Relaxed structures: Pb3BrI5

In Pb3BrI5, one I atom in 20 (site 1 of 5) was replaced by Se or Te. All runs used one cell of 36 atoms, in which the atoms and the lattice relaxed.

Se substituting for I (site 1 of 5) in Pb3BrI5 (P3m1), 1 in 20, spin-polarized, relaxed in rVV10:
{"group": "P3m1", "cell": {"a": 9.094, "c": 20.674}, "sites": [["Br", "1b", "1/3", "2/3", 0.0876], ["Br", "3d", 0.3374, 0.1687, 0.0879], ["I", "1a", 0, 0, 0.2322], ["I", "1b", "1/3", "2/3", 0.5776], ["I", "1c", "2/3", "1/3", 0.4209], ["I", "1c", "2/3", "1/3", 0.9147], ["I", "3d", 0.0004, 0.5002, 0.2329], ["I", "3d", 0.1638, 0.3276, 0.9141], ["I", "3d", 0.1669, 0.3338, 0.4215], ["I", "3d", 0.3311, 0.1655, 0.5747], ["I", "3d", 0.5018, 0.0036, 0.7635], ["Pb", "1a", 0, 0, 0.0109], ["Pb", "1b", "1/3", "2/3", 0.327], ["Pb", "1c", "2/3", "1/3", 0.6665], ["Pb", "3d", 0.0006, 0.5003, 0.0082], ["Pb", "3d", 0.1589, 0.3178, 0.6743], ["Pb", "3d", 0.3328, 0.1664, 0.3268], ["Se", "1a", 0, 0, 0.7511]]}

Te substituting for I (site 1 of 5) in Pb3BrI5 (P3m1), 1 in 20, spin-polarized, relaxed in rVV10:
{"group": "P3m1", "cell": {"a": 9.125, "c": 20.67}, "sites": [["Br", "1b", "1/3", "2/3", 0.0879], ["Br", "3d", 0.3356, 0.1678, 0.0883], ["I", "1a", 0, 0, 0.2324], ["I", "1b", "1/3", "2/3", 0.5742], ["I", "1c", "2/3", "1/3", 0.4203], ["I", "1c", "2/3", "1/3", 0.9154], ["I", "3d", 0.0004, 0.5002, 0.2328], ["I", "3d", 0.1652, 0.3303, 0.9155], ["I", "3d", 0.1667, 0.3334, 0.4205], ["I", "3d", 0.3317, 0.1659, 0.5745], ["I", "3d", 0.5009, 0.0018, 0.7623], ["Pb", "1a", 0, 0, 0.0112], ["Pb", "1b", "1/3", "2/3", 0.3266], ["Pb", "1c", "2/3", "1/3", 0.6659], ["Pb", "3d", 0, 0.5, 0.0094], ["Pb", "3d", 0.1625, 0.325, 0.672], ["Pb", "3d", 0.3331, 0.1665, 0.3265], ["Te", "1a", 0, 0, 0.7609]]}
